Crystal record: IrRhAl6 (P-6m2)

This crystal was built from IrRhCu6 (P-6m2; itself made from RhCu3 by substitution) by replacing Cu by Al.

We optimised the atoms and lattice with plane-wave r2SCAN, keeping the symmetry. For comparison we relaxed it with PBEsol and the machine-learned potential PET-OMAD-S.

Computing times, on virtual CPUs of a shared Intel Xeon (Granite Rapids) server
Method | k-points | One run
r2SCAN | 8×8×9 | 79 s on 1 CPU
PBEsol | 8×8×9 | 47 s on 1 CPU
r2SCAN+SOC | 8×8×9 | 6 min on 1 CPU
PET-OMAD-S | n/a | under 1 s on 1 CPU
One run is the wall time to compute the 8-atom cell from scratch, at fixed geometry with those k-points, plus any analysis of its bands, orbitals and charges, which differs between methods.

The density of states is a broadened average over interpolated bands, and can be 20% or more from the value at the Fermi level itself.

The crystal is hexagonal (P-6m2). Its primitive cell in POSCAR format:
IrRhAl6
1.0
5.3999 0 0
-2.6999 4.6764 0
0 0 4.5145
Al Rh Ir
6 1 1
Direct
0.3381 0.1691 0.5
0.8309 0.1691 0.5
0.8309 0.6619 0.5
0.6607 0.8304 0
0.1696 0.8304 0
0.1696 0.3393 0
0.3333 0.6667 0.5
0.6667 0.3333 0

Formation energy (eV/atom): r2SCAN gives −0.563, PBEsol gives −0.501, PET-OMAD-S gives −0.497
Volume per atom (Å³): r2SCAN gives 14.25, PBEsol gives 14.24, PET-OMAD-S gives 14.26
Bulk modulus (GPa): PET-OMAD-S gives 157
Density of states at E_F (states/eV per atom): r2SCAN gives 0.25, PBEsol gives 0.27

It has no band gap in r2SCAN.

At 0 K, PET-OMAD-S finds no imaginary vibration in a supercell of 64 atoms.